Relaxed structures: Fe3Ni5

The amount of Al in Fe3Ni5 was varied, by putting it in place of one Ni atom (site 1 of 5) in cells of 32 and 8 atoms. In each cell the atoms and the lattice relaxed.

Al substituting for Ni (site 1 of 5) in Fe3Ni5 (R3m), 5% Al, spin-polarized, relaxed in PBEsol:
{"group": "R3m", "cell": {"a": 4.926, "c": 48.983}, "sites": [["Al", "3a", 0, 0, 0.0008], ["Fe", "3a", 0, 0, 0.2479], ["Fe", "3a", 0, 0, 0.3757], ["Fe", "3a", 0, 0, 0.6258], ["Fe", "9b", 0.0016, 0.5008, 0.2483], ["Fe", "9b", 0.0037, 0.5018, 0.3769], ["Fe", "9b", 0.1676, 0.3353, 0.958], ["Ni", "3a", 0, 0, 0.1253], ["Ni", "3a", 0, 0, 0.4994], ["Ni", "3a", 0, 0, 0.751], ["Ni", "3a", 0, 0, 0.8741], ["Ni", "9b", 0, 0.5, 0.4994], ["Ni", "9b", 0.0001, 0.5001, 0.0006], ["Ni", "9b", 0.0001, 0.5001, 0.1254], ["Ni", "9b", 0.1669, 0.3337, 0.2073], ["Ni", "9b", 0.167, 0.334, 0.0841]]}

Al substituting for Ni (site 1 of 5) in Fe3Ni5 (R3m), 20% Al, spin-polarized, relaxed in PBEsol:
8
Lattice="-2.5024 0 0 1.2512 -2.1671 0 1.2512 0.7224 16.1139" pbc="T T T"
Al 0 0 0.025
Fe -1.251 -0.722 2.088
Ni 0 -1.445 4.058
Ni 0 0 6.058
Ni -1.251 -0.722 8.031
Ni 0 -1.445 10.034
Fe 0 0 12.013
Fe 1.251 -0.722 14.092
